Au4Ag5 (I4/mmm)

The starting structure is a calculated one from the Alexandria database (agm003268284).

How was it computed?
Structure relaxed by r2SCAN in the program VASP. Relaxed separately: PBEsol (GPAW) and the machine-learned potential PET-OMat-S.

Computing times, on virtual CPUs of a shared Intel Xeon server
Method | k-points | One run
r2SCAN (VASP) | 8×8×8 | not given
r2SCAN (GPAW) | 8×8×8 | 5.8 min on 6 CPUs
PBEsol (GPAW) | 8×8×8 | 3.3 min on 6 CPUs
TASK (VASP) | 8×8×8 | not given
PET-OMat-S | n/a | under 1 s on 1 CPU
One run is the wall time to compute the 9-atom cell from scratch, at fixed geometry with those k-points, plus any analysis of its bands, orbitals and charges, which differs between methods.

The density of states is a broadened average over interpolated bands, and can be 20% or more from the value at the Fermi level itself.

Where are the atoms?
The crystal is tetragonal, I4/mmm (No. 139), with a = 8.736 Å, c = 4.106 Å. Its sites are Ag 2a (0, 0, 0), 8h (0.334, 0.334, 0); Au 8i (0, 0.331, 0).

What is known of its stability?
At 0 K, PBEsol finds no imaginary vibration at the zone centre.

What does the calculation predict?
Formation energy (eV/atom): r2SCAN gives −0.066, PBEsol gives −0.051, PET-OMat-S gives −0.064
Volume per atom (Å³): r2SCAN gives 17.41, PBEsol gives 16.90, PET-OMat-S gives 17.82
Bulk modulus (GPa): PET-OMat-S gives 108
Density of states at E_F (states/eV per atom): r2SCAN gives 0.26, PBEsol gives 0.26
Highest phonon at Γ (cm⁻¹): PBEsol gives 158, PET-OMat-S gives 141

It has no band gap in r2SCAN.